Relaxed structures: GaAlO3

In GaAlO3 at 2.5 GPa, every Ga atom was replaced by Sc, Y or Bi. Each began in the structure of GaAlO3, and the atoms and the lattice relaxed at 2.5 GPa within its symmetry.

ScAlO3 (R3c), at 2.5 GPa, relaxed in PBEsol (doubtful):
{"group": "R3c", "cell": {"a": 5.048, "c": 13.057}, "sites": [["Al", "6a", 0, 0, 0.1491], ["O", "18b", 0.0146, 0.3954, 0.4114], ["Sc", "6a", 0, 0, 0.3666]]}

YAlO3 (R-3c), at 2.5 GPa, relaxed in PBEsol:
{"group": "R-3c", "cell": {"a": 5.237, "c": 12.539}, "sites": [["Al", "6b", 0, 0, 0], ["O", "18e", 0, 0.4249, 0.25], ["Y", "6a", 0, 0, 0.25]]}

BiAlO3 (R3c), at 2.5 GPa, relaxed in PBEsol (doubtful):
{"group": "R3c", "cell": {"a": 5.338, "c": 13.153}, "sites": [["Al", "6a", 0, 0, 0.3519], ["Bi", "6a", 0, 0, 0.1223], ["O", "18b", 0.1251, 0.3434, 0.9253]]}
